Relaxed structures: VMnAl2

The outermost plane of Al on both faces of a (110) film of VMnAl2 was replaced by Si, Ga or In. The film has 24 atoms in its cell. They relaxed, at the in-plane lattice that an earlier step gave it.

A (110) film of VMnAl2, about 12 Å thick, spin-polarized, relaxed in PBEsol:
24
Lattice="5.8631 0 0 0 4.1458 0 0 0 23.3668" pbc="T T F"
Al 1.457 0 6.195
Al 5.812 2.073 6.399
Mn 4.386 0 6.647
V 2.908 2.073 6.644
V 0.045 0 8.522
Al 2.881 0 8.542
Mn 1.502 2.073 8.585
Al 4.431 2.073 8.6
Al 1.466 0 10.634
Mn 4.415 0 10.644
Al 0.013 2.073 10.662
V 2.931 2.073 10.663
V 0 0 12.704
Al 2.945 0 12.705
Mn 1.483 2.073 12.723
Al 4.398 2.073 12.733
Al 1.499 0 14.767
Mn 4.434 0 14.782
V 2.976 2.073 14.845
Al 5.813 2.073 14.825
V 5.84 0 16.722
Mn 1.454 2.073 16.72
Al 2.88 0 16.967
Al 4.388 2.073 17.172

A (110) film of VMnAl2, about 12 Å thick, spin-polarized, relaxed in r2SCAN (doubtful):
24
Lattice="5.8631 0 0 0 4.1458 0 0 0 23.3668" pbc="T T F"
Al 1.493 0 6.045
Al 0.013 2.073 6.229
Mn 4.35 0 6.346
V 2.95 2.073 6.259
V 0.051 0 8.37
Al 2.883 0 8.417
Al 4.403 2.073 8.431
Mn 1.462 2.073 8.489
Al 1.456 0 10.577
Mn 4.387 0 10.581
V 2.955 2.073 10.606
Al 5.844 2.073 10.628
Al 2.912 0 12.739
V 0.024 0 12.761
Mn 1.455 2.073 12.786
Al 4.388 2.073 12.79
Al 1.472 0 14.936
Mn 4.393 0 14.877
V 2.982 2.073 14.997
Al 5.815 2.073 14.95
Mn 1.419 2.073 17.021
V 0.019 0 17.108
Al 2.944 0 17.137
Al 4.425 2.073 17.322

A (110) film of VMnAl2, about 12 Å thick, with Si for the outermost Al, spin-polarized, relaxed in PBEsol (doubtful):
24
Lattice="5.8631 0 0 0 4.1458 0 0 0 23.9541" pbc="T T F"
Al 5.842 2.073 6.587
Si 1.417 0 6.743
V 2.875 2.073 6.9
Mn 4.452 0 7.024
Mn 1.502 2.073 8.832
Al 4.433 2.073 8.825
V 0.016 0 8.86
Al 2.906 0 8.889
Al 0.003 2.073 10.92
V 2.931 2.073 10.934
Al 1.463 0 10.964
Mn 4.407 0 10.97
V -0.001 0 13.021
Al 2.935 0 13.034
Mn 1.475 2.073 12.984
Al 4.394 2.073 12.99
Al 1.502 0 15.129
Mn 4.434 0 15.122
V 2.947 2.073 15.095
Al 5.838 2.073 15.065
Mn 1.52 2.073 16.93
V 5.807 0 17.054
Si 4.348 2.073 17.211
Al 2.911 0 17.367

A (110) film of VMnAl2, about 12 Å thick, with Si for the outermost Al, spin-polarized, relaxed in r2SCAN (doubtful):
24
Lattice="5.8631 0 0 0 4.1458 0 0 0 23.9541" pbc="T T F"
Al 0.044 2.073 6.388
Si 1.437 0 6.511
V 2.912 2.073 6.514
Mn 4.399 0 6.691
Al 4.41 2.073 8.648
V 0.047 0 8.726
Mn 1.449 2.073 8.713
Al 2.893 0 8.764
Al 1.466 0 10.932
Mn 4.385 0 10.92
V 2.961 2.073 10.865
Al 5.846 2.073 10.861
Mn 1.454 2.073 13.034
Al 4.398 2.073 13.022
V 0.03 0 13.089
Al 2.914 0 13.093
Mn 4.381 0 15.241
V 2.978 2.073 15.228
Al 5.824 2.073 15.19
Al 1.478 0 15.306
Mn 1.467 2.073 17.263
V 5.843 0 17.44
Si 4.368 2.073 17.443
Al 2.975 0 17.566

A (110) film of VMnAl2, about 12 Å thick, with Ga for the outermost Al, spin-polarized, relaxed in PBEsol (doubtful):
24
Lattice="5.8631 0 0 0 4.1458 0 0 0 23.9541" pbc="T T F"
Ga 1.454 0 6.345
Al 5.855 2.073 6.708
Mn 4.39 0 6.931
V 2.848 2.073 6.958
V 0.06 0 8.791
Al 2.874 0 8.821
Mn 1.511 2.073 8.906
Al 4.431 2.073 8.888
Al 1.464 0 10.916
Mn 4.418 0 10.928
Al 0.008 2.073 10.965
V 2.935 2.073 10.96
V 0.003 0 12.994
Al 2.94 0 12.989
Mn 1.486 2.073 13.027
Al 4.395 2.073 13.038
Mn 4.443 0 15.048
Al 1.5 0 15.066
Al 5.806 2.073 15.133
V 2.991 2.073 15.163
V 5.779 0 16.996
Mn 1.458 2.073 17.023
Al 2.923 0 17.246
Ga 4.386 2.073 17.609

A (110) film of VMnAl2, about 12 Å thick, with Ga for the outermost Al, spin-polarized, relaxed in r2SCAN (doubtful):
24
Lattice="5.8631 0 0 0 4.1458 0 0 0 23.9541" pbc="T T F"
Ga 1.487 0 6.131
Al 0.04 2.073 6.535
Mn 4.336 0 6.588
V 2.897 2.073 6.585
V 0.075 0 8.605
Al 2.877 0 8.654
Al 4.412 2.073 8.738
Mn 1.469 2.073 8.832
Al 1.457 0 10.826
Mn 4.392 0 10.838
V 2.963 2.073 10.915
Al 5.843 2.073 10.962
V 0.032 0 13.04
Al 2.911 0 12.992
Mn 1.46 2.073 13.116
Al 4.389 2.073 13.128
Mn 4.4 0 15.122
Al 1.48 0 15.216
V 3.007 2.073 15.349
Al 5.809 2.073 15.3
Al 2.971 0 17.419
V 5.829 0 17.37
Mn 1.405 2.073 17.366
Ga 4.419 2.073 17.823

A (110) film of VMnAl2, about 12 Å thick, with In for the outermost Al, spin-polarized, relaxed in PBEsol (doubtful):
24
Lattice="5.8631 0 0 0 4.1458 0 0 0 23.9541" pbc="T T F"
In 1.484 0 5.853
Al 5.81 2.073 6.74
Mn 4.362 0 6.883
V 2.875 2.073 6.972
V 0.097 0 8.719
Al 2.867 0 8.778
Mn 1.493 2.073 8.922
Al 4.444 2.073 8.922
Al 1.456 0 10.877
Mn 4.415 0 10.912
Al 0.007 2.073 10.994
V 2.937 2.073 10.971
V 0.006 0 12.983
Al 2.938 0 12.96
Mn 1.483 2.073 13.042
Al 4.388 2.073 13.077
Al 1.512 0 15.032
Mn 4.424 0 15.032
V 3.029 2.073 15.235
Al 5.799 2.073 15.176
V 5.807 0 16.983
Mn 1.43 2.073 17.071
Al 2.878 0 17.214
In 4.415 2.073 18.101

A (110) film of VMnAl2, about 12 Å thick, with In for the outermost Al, spin-polarized, relaxed in r2SCAN (doubtful):
24
Lattice="5.8631 0 0 0 4.1458 0 0 0 23.9541" pbc="T T F"
In 1.375 0 5.379
Mn 4.289 0 6.398
Al 5.814 2.073 6.513
V 2.835 2.073 6.67
V 0.149 0 8.438
Al 2.926 0 8.565
Al 4.473 2.073 8.79
Mn 1.478 2.073 8.858
Al 1.462 0 10.719
Mn 4.438 0 10.752
V 2.996 2.073 10.931
Al 0.011 2.073 11.063
Al 2.943 0 12.891
V 0.065 0 13.023
Mn 1.507 2.073 13.202
Al 4.394 2.073 13.235
Mn 4.409 0 15.097
Al 1.541 0 15.164
Al 5.858 2.073 15.389
V 3.08 2.073 15.516
V 5.767 0 17.284
Al 2.883 0 17.441
Mn 1.357 2.073 17.556
In 4.307 2.073 18.575
